Relaxed structures: Ag7Cu

In Ag7Cu, every Ag atom was replaced by Pd, Cd, Au or Hg. Each began in the structure of Ag7Cu, and the atoms and the lattice relaxed within its symmetry.

Ag7Cu (Fmmm), relaxed in PBEsol (our DFT code):
{"group": "Fmmm", "cell": {"a": 5.669, "b": 8.036, "c": 11.274}, "sites": [["Ag", "4b", 0, 0, 0.5], ["Ag", "8i", 0, 0, 0.2449], ["Ag", "16j", 0.25, 0.25, 0.1226], ["Cu", "4a", 0, 0, 0]]}

Ag7Cu (Fmmm), relaxed in TM (VASP):
{"group": "Fmmm", "cell": {"a": 5.684, "b": 8.05, "c": 11.302}, "sites": [["Ag", "4b", 0, 0, 0.5], ["Ag", "8i", 0, 0, 0.2451], ["Ag", "16j", 0.25, 0.25, 0.1227], ["Cu", "4a", 0, 0, 0]]}

Ag7Cu (Fmmm), relaxed in HSE06 (our DFT code):
{"group": "Fmmm", "cell": {"a": 5.777, "b": 8.217, "c": 11.507}, "sites": [["Ag", "4b", 0, 0, 0.5], ["Ag", "8i", 0, 0, 0.2452], ["Ag", "16j", 0.25, 0.25, 0.1227], ["Cu", "4a", 0, 0, 0]]}

Ag7Cu (Fmmm), relaxed in HSE12s (our DFT code):
{"group": "Fmmm", "cell": {"a": 5.792, "b": 8.255, "c": 11.534}, "sites": [["Ag", "4b", 0, 0, 0.5], ["Ag", "8i", 0, 0, 0.2455], ["Ag", "16j", 0.25, 0.25, 0.1228], ["Cu", "4a", 0, 0, 0]]}

Pd7Cu (Fmmm), relaxed in r2SCAN (our DFT code):
{"group": "Fmmm", "cell": {"a": 5.462, "b": 7.783, "c": 10.956}, "sites": [["Cu", "4a", 0, 0, 0], ["Pd", "4b", 0, 0, 0.5], ["Pd", "8i", 0, 0, 0.2474], ["Pd", "16j", 0.25, 0.25, 0.1231]]}

Pd7Cu (Fmmm), relaxed in HSE06 (our DFT code):
{"group": "Fmmm", "cell": {"a": 5.373, "b": 8.01, "c": 10.886}, "sites": [["Cu", "4a", 0, 0, 0], ["Pd", "4b", 0, 0, 0.5], ["Pd", "8i", 0, 0, 0.2475], ["Pd", "16j", 0.25, 0.25, 0.1231]]}

Pd7Cu (Fmmm), relaxed in HSE12s (our DFT code):
{"group": "Fmmm", "cell": {"a": 5.339, "b": 8.084, "c": 10.859}, "sites": [["Cu", "4a", 0, 0, 0], ["Pd", "4b", 0, 0, 0.5], ["Pd", "8i", 0, 0, 0.2476], ["Pd", "16j", 0.25, 0.25, 0.1232]]}

Cd7Cu (Fmmm), relaxed in r2SCAN (our DFT code) (doubtful: it relaxed to a cell whose proportions differ from the given one's by over 8%):
{"group": "Fmmm", "cell": {"a": 5.855, "b": 8.111, "c": 13.722}, "sites": [["Cd", "4b", 0, 0, 0.5], ["Cd", "8i", 0, 0, 0.2413], ["Cd", "16j", 0.25, 0.25, 0.116], ["Cu", "4a", 0, 0, 0]]}

Cd7Cu (Fmmm), relaxed in HSE06 (our DFT code) (doubtful: it relaxed to a cell whose proportions differ from the given one's by over 8%):
{"group": "Fmmm", "cell": {"a": 5.859, "b": 8.194, "c": 14.069}, "sites": [["Cd", "4b", 0, 0, 0.5], ["Cd", "8i", 0, 0, 0.2437], ["Cd", "16j", 0.25, 0.25, 0.1161], ["Cu", "4a", 0, 0, 0]]}

Cd7Cu (Fmmm), relaxed in HSE12s (our DFT code) (doubtful: it relaxed to a cell whose proportions differ from the given one's by over 8%):
{"group": "Fmmm", "cell": {"a": 5.881, "b": 8.215, "c": 14.091}, "sites": [["Cd", "4b", 0, 0, 0.5], ["Cd", "8i", 0, 0, 0.2439], ["Cd", "16j", 0.25, 0.25, 0.1164], ["Cu", "4a", 0, 0, 0]]}

Au7Cu (Fmmm), relaxed in PBEsol (our DFT code):
{"group": "Fmmm", "cell": {"a": 5.722, "b": 8.07, "c": 11.37}, "sites": [["Au", "4b", 0, 0, 0.5], ["Au", "8i", 0, 0, 0.2443], ["Au", "16j", 0.25, 0.25, 0.1223], ["Cu", "4a", 0, 0, 0]]}

Au7Cu (Fmmm), relaxed in TM (VASP):
{"group": "Fmmm", "cell": {"a": 5.729, "b": 8.073, "c": 11.393}, "sites": [["Au", "4b", 0, 0, 0.5], ["Au", "8i", 0, 0, 0.2446], ["Au", "16j", 0.25, 0.25, 0.1223], ["Cu", "4a", 0, 0, 0]]}

Au7Cu (Fmmm), relaxed in HSE06 (our DFT code):
{"group": "Fmmm", "cell": {"a": 5.816, "b": 8.094, "c": 11.539}, "sites": [["Au", "4b", 0, 0, 0.5], ["Au", "8i", 0, 0, 0.2455], ["Au", "16j", 0.25, 0.25, 0.1223], ["Cu", "4a", 0, 0, 0]]}

Au7Cu (Fmmm), relaxed in HSE12s (our DFT code):
{"group": "Fmmm", "cell": {"a": 5.81, "b": 8.132, "c": 11.533}, "sites": [["Au", "4b", 0, 0, 0.5], ["Au", "8i", 0, 0, 0.2459], ["Au", "16j", 0.25, 0.25, 0.1224], ["Cu", "4a", 0, 0, 0]]}

Hg7Cu (Fmmm), unstable to distortion according to a learned potential, relaxed in PBEsol (our DFT code):
{"group": "Fmmm", "cell": {"a": 5.684, "b": 7.772, "c": 15.525}, "sites": [["Cu", "4a", 0, 0, 0], ["Hg", "4b", 0, 0, 0.5], ["Hg", "8i", 0, 0, 0.2439], ["Hg", "16j", 0.25, 0.25, 0.1141]]}

Hg7Cu (Fmmm), unstable to distortion according to a learned potential, relaxed in HSE06 (our DFT code):
{"group": "Fmmm", "cell": {"a": 5.717, "b": 8.298, "c": 15.591}, "sites": [["Cu", "4a", 0, 0, 0], ["Hg", "4b", 0, 0, 0.5], ["Hg", "8i", 0, 0, 0.2415], ["Hg", "16j", 0.25, 0.25, 0.113]]}

Hg7Cu (Fmmm), unstable to distortion according to a learned potential, relaxed in HSE12s (our DFT code):
{"group": "Fmmm", "cell": {"a": 5.738, "b": 8.262, "c": 15.603}, "sites": [["Cu", "4a", 0, 0, 0], ["Hg", "4b", 0, 0, 0.5], ["Hg", "8i", 0, 0, 0.2408], ["Hg", "16j", 0.25, 0.25, 0.1134]]}

Cd7Cu (Fmmm), held on the lattice of Ag7Cu, relaxed in PBEsol (our DFT code):
{"group": "Fmmm", "cell": {"a": 5.669, "b": 8.036, "c": 11.274}, "sites": [["Cd", "4b", 0, 0, 0.5], ["Cd", "8i", 0, 0, 0.2414], ["Cd", "16j", 0.25, 0.25, 0.1215], ["Cu", "4a", 0, 0, 0]]}

Cd7Cu (Fmmm), held on the lattice of Ag7Cu, relaxed in r2SCAN (our DFT code):
{"group": "Fmmm", "cell": {"a": 5.751, "b": 8.107, "c": 11.4}, "sites": [["Cd", "4b", 0, 0, 0.5], ["Cd", "8i", 0, 0, 0.2411], ["Cd", "16j", 0.25, 0.25, 0.1214], ["Cu", "4a", 0, 0, 0]]}

Cd7Cu (Fmmm), held on the lattice of Ag7Cu, relaxed in HSE06 (our DFT code):
{"group": "Fmmm", "cell": {"a": 5.779, "b": 8.215, "c": 11.506}, "sites": [["Cd", "4b", 0, 0, 0.5], ["Cd", "8i", 0, 0, 0.2415], ["Cd", "16j", 0.25, 0.25, 0.1215], ["Cu", "4a", 0, 0, 0]]}

Cd7Cu (Fmmm), held on the lattice of Ag7Cu, relaxed in HSE12s (our DFT code):
{"group": "Fmmm", "cell": {"a": 5.792, "b": 8.255, "c": 11.534}, "sites": [["Cd", "4b", 0, 0, 0.5], ["Cd", "8i", 0, 0, 0.2415], ["Cd", "16j", 0.25, 0.25, 0.1215], ["Cu", "4a", 0, 0, 0]]}
